ScMnGe (I4/mmm)

This crystal was derived from ScMnGe (P-62m) by relaxing it anew from a structure of space group I4/mmm.

Method
The geometry is from r2SCAN (our DFT code, 500 eV cutoff) under symmetry constraints. Values from the hybrid HSE06 (our DFT code) and PBEsol (our DFT code) follow a separate relaxation.

Computing times, on virtual CPUs of a shared AMD EPYC server
Method | k-points | One run
r2SCAN (our DFT code) | 10×10×10 | 1.9 min on 1 CPU
PBEsol (our DFT code) | 10×10×10 | 59 s on 1 CPU
r2SCAN+rVV10 (our DFT code) | 10×10×10 | 2 min on 4 CPUs
HSE06 (our DFT code) | 10×10×10 | 1.7 min on 16 CPUs
HISS (our DFT code) | 10×10×10 | 98 s on 16 CPUs
PBEsol+DMFT (w2dynamics) | 10×10×10 | not given
One run is the wall time to compute the 6-atom cell from scratch, at fixed geometry with those k-points, plus any analysis of its bands, orbitals and charges, which differs between methods. DMFT's k-points and times are for primitive cells, which can have fewer atoms, and one run covers its bands and all the iterations of its loop.

r2SCAN tends to overstate a metal's moments. The formation energy's elemental references include antiferromagnetic fcc Mn. HSE06 tends to make a metal's bands too wide and its moments too large, so a GGA is often nearer to measurement. Bulk ScMnGe (I4/mmm) was computed with parallel spins. At its relaxed geometry under PBEsol, the lower of two antiparallel starts ends within 15 meV per magnetic atom, so the true order is left open. That test may not hold for r2SCAN, which finds much larger moments.

Structure
The crystal is tetragonal, I4/mmm (No. 139), with a = 3.907 Å, c = 14.056 Å. Its sites are Sc 4e (0, 0, 0.1722); Mn 4c (0, 1/2, 0); Ge 4e (0, 0, 0.3719).

Stability
At 0 K, PBEsol finds no imaginary vibration at the zone centre, though the machine-learned potential SevenNet-l3i5 finds it unstable, with imaginary vibration in a supercell of 24 atoms (down to 69i cm⁻¹). In r2SCAN another structure, of space group P-62m, lies 41 meV/atom lower.

Properties
Method | Formation energy (eV/atom) | Spin moment per atom (μB) | Volume per atom (Å³) | Bulk modulus (GPa)
r2SCAN | −0.645 | 1.31 | 17.88 | 82
HSE06 | −0.628 | 1.56 | 18.66 | n/a
PBEsol | −0.571 | 0.53 | 15.97 | 115

It has no band gap in r2SCAN, and the states at the Fermi level are mainly Sc d and Mn d. It has none in HSE06 or HISS either. Local-orbital PBEsol in the program CP2K has no result, as it didn't converge within the allowed steps. Dynamical mean-field theory (PBEsol+DMFT in w2dynamics; U = 6 eV and J = 0.76 eV on Mn d) describes the paramagnet at 600 K. Such results depend on U and J. The paramagnet is a bad metal, in which d electrons of Mn scatter too strongly to form quasiparticles, so it has no mass enhancement. It has unscreened d moments of up to 3.3 μB.

Experiment
A sample of this composition has been made, with a cell that fits P-62m (quoted by Heying et al., 2015).